Computed properties of Zr2NiZnAl2 (C2/m)

The starting structure is that of CuZr2 (I4/mmm), with Cu replaced by equal parts of Ni and Zn and half of the Zr replaced by Al in one ordered arrangement.

Method
Structure relaxed by PBEsol in the program Quantum ESPRESSO. Relaxed separately: the machine-learned potential PET-OMat-S.

Computing times, on virtual CPUs of a shared server
Method | k-points | One run
PBEsol (Quantum ESPRESSO) | 10×10×7 | 3.6 min on 8 CPUs
PET-OMat-S | n/a | under 1 s on 1 CPU
One run is the wall time to compute the 6-atom cell from scratch, at fixed geometry with those k-points, plus any analysis of its bands, orbitals and charges, which differs between methods.

The density of states is a broadened average over interpolated bands, and can be 20% or more from the value at the Fermi level itself. The properties listed below are for a state with no moment on Ni.

Structure
The crystal is monoclinic (C2/m). Its primitive cell in extended XYZ format, in Å:
6
Lattice="0 -3.8068 0 -4.9037 1.9034 -0.6247 0.8375 0 -5.1697" pbc="T T T"
Al -0.222 -1.903 -3.867
Al -3.844 0 -1.928
Ni 0.419 0 -2.585
Zn 0 0 0
Zr -2.258 0 -4.272
Zr -1.808 -1.903 -1.522

Properties
Property | PBEsol | PET-OMat-S
Formation energy (eV/atom) | −0.436 | −0.444
Volume per atom (Å³) | 16.42 | 16.98
Bulk modulus (GPa) | n/a | 113
Density of states at E_F (states/eV per atom) | 0.74 | n/a

It has no band gap in PBEsol.

Stability
At 0 K, PET-OMat-S finds no imaginary vibration in a supercell of 48 atoms.